Relaxed structures: YV2CoH6

In YV2CoH6, every V atom was replaced by Ti, Cr or Fe. Each began in the structure of YV2CoH6, and the atoms and the lattice relaxed within its symmetry.

YFe2CoH6 (Amm2), held on the lattice of YV2CoH6, spin-polarized, relaxed in LDA:
{"group": "Amm2", "cell": {"a": 4.408, "b": 3.309, "c": 10.422}, "sites": [["Co", "2a", 0, 0, 0.9416], ["Fe", "2a", 0, 0, 0.6371], ["Fe", "2b", 0.5, 0, 0.0783], ["H", "2a", 0, 0, 0.4521], ["H", "2b", 0.5, 0, 0.5731], ["H", "4c", 0.187, 0, 0.8142], ["H", "4c", 0.2019, 0, 0.1674], ["Y", "2b", 0.5, 0, 0.3546]]}
